Relaxed structures: Ti3AlC

In Ti3AlC, one Al atom in 7 was replaced by Cr, Mo or Pd. All runs used one cell of 35 atoms, in which the atoms and the lattice relaxed.

Cr substituting for Al in Ti3AlC (R-3m), 1 in 7, relaxed in r2SCAN:
{"group": "R-3", "cell": {"a": 15.574, "c": 7.212}, "sites": [["Al", "18f", 0.0478, 0.2389, 0.6643], ["C", "3b", 0, 0, 0.5], ["C", "18f", 0.0477, 0.2388, 0.1675], ["Cr", "3a", 0, 0, 0], ["Ti", "9e", 0, 0.5, 0], ["Ti", "18f", 0.0225, 0.1163, 0.3268], ["Ti", "18f", 0.023, 0.6173, 0.3368], ["Ti", "18f", 0.0694, 0.8605, 0.001]]}

Cr substituting for Al in Ti3AlC (R-3m), 1 in 7, relaxed in PBEsol:
{"group": "R-3", "cell": {"a": 15.473, "c": 7.167}, "sites": [["Al", "18f", 0.0478, 0.2392, 0.6637], ["C", "3b", 0, 0, 0.5], ["C", "18f", 0.0477, 0.2388, 0.1675], ["Cr", "3a", 0, 0, 0], ["Ti", "9e", 0, 0.5, 0], ["Ti", "18f", 0.0225, 0.1163, 0.327], ["Ti", "18f", 0.0229, 0.6171, 0.3371], ["Ti", "18f", 0.0694, 0.8605, 0.001]]}

Cr substituting for Al in Ti3AlC (R-3m), 1 in 7, relaxed in HSE06:
{"group": "R-3", "cell": {"a": 15.498, "c": 7.176}, "sites": [["Al", "18f", 0.0479, 0.2389, 0.6644], ["C", "3b", 0, 0, 0.5], ["C", "18f", 0.0476, 0.2385, 0.1674], ["Cr", "3a", 0, 0, 0], ["Ti", "9e", 0, 0.5, 0], ["Ti", "18f", 0.0226, 0.1163, 0.3265], ["Ti", "18f", 0.0229, 0.6177, 0.3365], ["Ti", "18f", 0.0694, 0.8603, 0.0012]]}

Mo substituting for Al in Ti3AlC (R-3m), 1 in 7, relaxed in r2SCAN:
{"group": "R-3", "cell": {"a": 15.607, "c": 7.229}, "sites": [["Al", "18f", 0.0478, 0.2388, 0.6653], ["C", "3b", 0, 0, 0.5], ["C", "18f", 0.0478, 0.2391, 0.1677], ["Mo", "3a", 0, 0, 0], ["Ti", "9e", 0, 0.5, 0], ["Ti", "18f", 0.0233, 0.1175, 0.3293], ["Ti", "18f", 0.0235, 0.618, 0.3349], ["Ti", "18f", 0.0706, 0.859, 0.0001]]}

Mo substituting for Al in Ti3AlC (R-3m), 1 in 7, relaxed in PBEsol:
{"group": "R-3", "cell": {"a": 15.506, "c": 7.181}, "sites": [["Al", "18f", 0.0478, 0.239, 0.6648], ["C", "3b", 0, 0, 0.5], ["C", "18f", 0.0478, 0.2389, 0.1676], ["Mo", "3a", 0, 0, 0], ["Ti", "9e", 0, 0.5, 0], ["Ti", "18f", 0.0233, 0.1175, 0.3294], ["Ti", "18f", 0.0234, 0.6179, 0.3352], ["Ti", "18f", 0.0706, 0.859, 0.0001]]}

Mo substituting for Al in Ti3AlC (R-3m), 1 in 7, relaxed in HSE06:
{"group": "R-3", "cell": {"a": 15.528, "c": 7.195}, "sites": [["Al", "18f", 0.0479, 0.239, 0.665], ["C", "3b", 0, 0, 0.5], ["C", "18f", 0.0477, 0.2389, 0.1678], ["Mo", "3a", 0, 0, 0], ["Ti", "9e", 0, 0.5, 0], ["Ti", "18f", 0.0232, 0.1174, 0.3289], ["Ti", "18f", 0.0233, 0.618, 0.3351], ["Ti", "18f", 0.0704, 0.859, 0.0002]]}

Pd substituting for Al in Ti3AlC (R-3m), 1 in 7, relaxed in r2SCAN:
{"group": "R-3", "cell": {"a": 15.591, "c": 7.204}, "sites": [["Al", "18f", 0.0479, 0.2378, 0.6671], ["C", "3b", 0, 0, 0.5], ["C", "18f", 0.0475, 0.2376, 0.1667], ["Pd", "3a", 0, 0, 0], ["Ti", "9e", 0, 0.5, 0], ["Ti", "18f", 0.0235, 0.1186, 0.3321], ["Ti", "18f", 0.0236, 0.6198, 0.3326], ["Ti", "18f", 0.0713, 0.857, 0.0005]]}

Pd substituting for Al in Ti3AlC (R-3m), 1 in 7, relaxed in PBEsol:
{"group": "R-3", "cell": {"a": 15.491, "c": 7.158}, "sites": [["Al", "18f", 0.0479, 0.238, 0.6667], ["C", "3b", 0, 0, 0.5], ["C", "18f", 0.0475, 0.2377, 0.1667], ["Pd", "3a", 0, 0, 0], ["Ti", "9e", 0, 0.5, 0], ["Ti", "18f", 0.0234, 0.1185, 0.3319], ["Ti", "18f", 0.0236, 0.6195, 0.333], ["Ti", "18f", 0.0711, 0.8573, 0.0005]]}

Pd substituting for Al in Ti3AlC (R-3m), 1 in 7, relaxed in HSE06:
{"group": "R-3", "cell": {"a": 15.515, "c": 7.167}, "sites": [["Al", "18f", 0.0478, 0.2376, 0.6673], ["C", "3b", 0, 0, 0.5], ["C", "18f", 0.0474, 0.2373, 0.1668], ["Pd", "3a", 0, 0, 0], ["Ti", "9e", 0, 0.5, 0], ["Ti", "18f", 0.0233, 0.1188, 0.3327], ["Ti", "18f", 0.0233, 0.6198, 0.3328], ["Ti", "18f", 0.0715, 0.8567, 0.0005]]}
